Crystal record: Cs4Ca2MgZnAs4 (I-42m)

Cs4Ca2MgZnAs4 was modelled from K2CaMgAs2 (P-4m2) by replacing K by Cs, then replacing 50% of the Mg by Zn in an ordered pattern.

Our DFT code relaxed the cell in HSE06, with our DFT code's soft PAW datasets, plane waves to 420 eV, Gaussian smearing of 0.02 eV. That geometry also served for revTPSS (VASP). A copy was also relaxed with r2SCAN (our DFT code) and the machine-learned potential PET-OMat-S.

Computing times, on virtual CPUs of a shared Intel Xeon server
Method | k-points | One run
HSE06 (our DFT code) | 4×4×4 | 4 min on 4 CPUs
r2SCAN (our DFT code) | 4×4×4 | 2.3 min on 2 CPUs
revTPSS (VASP) | 4×4×4 | not given
HISS (our DFT code) | 3×3×3 | 4.2 min on 2 CPUs
PET-OMat-S | n/a | under 1 s on 1 CPU
One run is the wall time to compute the 12-atom cell from scratch, at fixed geometry with those k-points, plus any analysis of its bands, orbitals and charges, which differs between methods. Semilocal runs correct the energies, forces and stresses of HISS (our DFT code) for a coarse k-mesh, and a single run's time leaves them out.

The crystal is tetragonal (I-42m). Its primitive cell in extended XYZ format, in Å:
12
Lattice="-4.8413 4.8413 0 -4.8413 -4.8413 0 4.8413 0 8.5886" pbc="T T T"
Zn -2.421 -2.421 0
Mg -2.421 2.421 0
Cs -4.795 -2.421 3.062
Cs -4.888 2.421 3.062
Cs 2.421 -0.047 5.527
Cs -2.421 0.047 5.527
Ca 0 0 0
Ca -4.841 0 0
As -0.035 2.421 7.077
As 0.035 -2.421 7.077
As -7.262 0.035 1.511
As -2.421 -0.035 1.511

At 0 K, HSE06 finds no imaginary vibration at the zone centre.

Band gap (eV): HSE06 gives 1.60, r2SCAN gives 1.39, revTPSS gives 1.10
Formation energy (eV/atom): HSE06 gives −0.776, r2SCAN gives −0.861, PET-OMat-S gives −0.691
Volume per atom (Å³): HSE06 gives 33.55, r2SCAN gives 33.19, PET-OMat-S gives 34.13
Bulk modulus (GPa): PET-OMat-S gives 18
Harmonic-mean electron mass (m_e): r2SCAN gives 0.204
Shear modulus (GPa): PET-OMat-S gives 11
Debye temperature from elasticity (K): PET-OMat-S gives 168

In HSE06 the gap is indirect.